Relaxed structures: W2MoO9

Biaxial strain was applied to W2MoO9 in the (0001) plane. Positive strain is tensile. Indices refer to the conventional cell of the ordered crystal (P-3m1). On the cubic axes of the simpler crystal in which Mo and W aren't told apart, (0001) is of the type {111}. The atoms and the rest of the lattice relaxed, so that the only stress is the imposed one.

W2MoO9 (P-3m1), -0.75% biaxial strain in the (0001) plane, relaxed in PBEsol (GPAW):
{"group": "P-3m1", "cell": {"a": 5.329, "c": 6.629}, "sites": [["Mo", "1b", 0, 0, 0.5], ["O", "3e", 0, 0.5, 0], ["O", "6i", 0.1663, 0.3325, 0.334], ["W", "2d", "1/3", "2/3", 0.1674]]}

W2MoO9 (P-3m1), +0.75% biaxial strain in the (0001) plane, relaxed in PBEsol (GPAW):
{"group": "P-3m1", "cell": {"a": 5.409, "c": 6.514}, "sites": [["Mo", "1b", 0, 0, 0.5], ["O", "3e", 0, 0.5, 0], ["O", "6i", 0.1663, 0.3326, 0.334], ["W", "2d", "1/3", "2/3", 0.1674]]}

W2MoO9 (P-3m1), +1.5% biaxial strain in the (0001) plane, relaxed in PBEsol (GPAW):
{"group": "P-3m1", "cell": {"a": 5.449, "c": 6.457}, "sites": [["Mo", "1b", 0, 0, 0.5], ["O", "3e", 0, 0.5, 0], ["O", "6i", 0.1663, 0.3327, 0.3339], ["W", "2d", "1/3", "2/3", 0.1674]]}

W2MoO9 (P-3m1), +1.5% biaxial strain in the (0001) plane, other dimensions held, relaxed in PBEsol (GPAW):
{"group": "P-3m1", "cell": {"a": 5.449, "c": 6.572}, "sites": [["Mo", "1b", 0, 0, 0.5], ["O", "3e", 0, 0.5, 0], ["O", "6i", 0.1664, 0.3328, 0.3338], ["W", "2d", "1/3", "2/3", 0.1672]]}
